Relaxed structures: Mo2S2SeTe

In Mo2S2SeTe, every Mo atom was replaced by Nb or Re. Each began in the structure of Mo2S2SeTe, and the atoms and the lattice relaxed within its symmetry.

Nb2S2SeTe (P3m1), held on the lattice of Mo2S2SeTe, relaxed in PBE+D3(BJ) (VASP):
{"group": "P3m1", "cell": {"a": 3.261, "c": 12.634}, "sites": [["Nb", "1a", 0, 0, 0.7544], ["Nb", "1c", "2/3", "1/3", 0.2345], ["S", "1c", "2/3", "1/3", 0.6294], ["S", "1c", "2/3", "1/3", 0.8786], ["Se", "1a", 0, 0, 0.0977], ["Te", "1a", 0, 0, 0.4054]]}
